Relaxed structures: Li3In2Bi2

In Li3In2Bi2, every In atom was replaced by Mg, Al, Zn or Sn. Each began in the structure of Li3In2Bi2, and the atoms and the lattice relaxed within its symmetry.

Li3Al2Bi2 (C2/m), held on the lattice of Li3In2Bi2, relaxed in PBEsol (GPAW):
{"group": "C2/m", "cell": {"a": 13.595, "b": 4.508, "c": 5.648, "beta": 110.76}, "sites": [["Al", "4i", 0.1878, 0.5, 0.981], ["Bi", "4i", 0.0805, 0.5, 0.3463], ["Li", "2a", 0, 0, 0], ["Li", "4i", 0.2026, 0, 0.343]]}
